Relaxed structures: CaCo2ZrO6

Hydrostatic pressure was applied to CaCo2ZrO6. The atoms and the lattice relaxed at each pressure.

CaCo2ZrO6 (R32), at 1.5 GPa, relaxed in PBEsol (VASP):
{"group": "R32", "cell": {"a": 5.263, "c": 11.936}, "sites": [["Ca", "3b", 0, 0, 0.5], ["Co", "6c", 0, 0, 0.2505], ["O", "9d", 0, 0.3903, 0], ["O", "9e", 0, 0.5851, 0.5], ["Zr", "3a", 0, 0, 0]]}

CaCo2ZrO6 (R32), at 3 GPa, relaxed in PBEsol (VASP):
{"group": "R32", "cell": {"a": 5.255, "c": 11.892}, "sites": [["Ca", "3b", 0, 0, 0.5], ["Co", "6c", 0, 0, 0.2506], ["O", "9d", 0, 0.3906, 0], ["O", "9e", 0, 0.5852, 0.5], ["Zr", "3a", 0, 0, 0]]}

CaCo2ZrO6 (R32), at 4.5 GPa, relaxed in PBEsol (VASP):
{"group": "R32", "cell": {"a": 5.248, "c": 11.851}, "sites": [["Ca", "3b", 0, 0, 0.5], ["Co", "6c", 0, 0, 0.2506], ["O", "9d", 0, 0.3909, 0], ["O", "9e", 0, 0.5852, 0.5], ["Zr", "3a", 0, 0, 0]]}
